Li2VNbO6 (R-3)

This crystal was built from Li2TaNbO6 (R-3; itself made from LiNbO3 by substitution) by replacing Ta by V.

Our DFT code relaxed the cell in PBEsol, with our DFT code's soft PAW datasets, plane waves to 420 eV, Gaussian smearing of 0.02 eV. That geometry also served for the hybrid PBE0 (our DFT code) and PBE+U (VASP; U = 4 eV on V d). A copy was also relaxed with the machine-learned potential PET-OMAD-S.

Computing times, on virtual CPUs of a shared Intel Xeon (Granite Rapids) server
Method | k-points | One run
PBEsol (our DFT code) | 6×6×6 | 30 s on 1 CPU
PBE+U (VASP) | 6×6×6 | not given
revTPSS (VASP) | 6×6×6 | not given
PBE0 (our DFT code) | 3×3×3 | 41 s on 1 CPU
PET-OMAD-S | n/a | under 1 s on 1 CPU
One run is the wall time to compute the 10-atom cell from scratch, at fixed geometry with those k-points, plus any analysis of its bands, orbitals and charges, which differs between methods.

A machine-learned potential finds that this structure, once disturbed, distorts and gains at least 34 meV per atom.

Property | Method and value
Band gap (eV) | PBEsol gives 1.37, PBE0 gives 3.26, PBE+U gives 1.60
Formation energy (eV/atom) | PBEsol gives −2.425
Volume per atom (Å³) | PBEsol gives 9.80, PET-OMAD-S gives 9.80
Bulk modulus (GPa) | PBEsol gives 149, PET-OMAD-S gives 145
Shear modulus (GPa) | PBEsol gives 103, PET-OMAD-S gives 97
Debye temperature from elasticity (K) | PBEsol gives 754, PET-OMAD-S gives 732

In PBEsol the gap is nearly direct; the valence edge is mainly O p; the conduction edge is mainly V d and Nb d.

At 0 K, PBEsol finds it unstable, with imaginary vibration at the zone centre (down to 332i cm⁻¹).

data_Li2VNbO6
_symmetry_space_group_name_H-M 'R-3'
_symmetry_Int_Tables_number 148
_cell_length_a 5.093
_cell_length_b 5.093
_cell_length_c 13.091
_cell_angle_alpha 90
_cell_angle_beta 90
_cell_angle_gamma 120
loop_
_atom_site_label
_atom_site_fract_x
_atom_site_fract_y
_atom_site_fract_z
Li1 0 0 0.2778
O1 0.0157 0.3944 0.2498
Nb1 0 0 0
V1 0 0 0.5

Li has 6 O at 2.00 to 2.37 Å; Nb has 6 O at 1.97 Å; V has 6 O at 1.87 Å.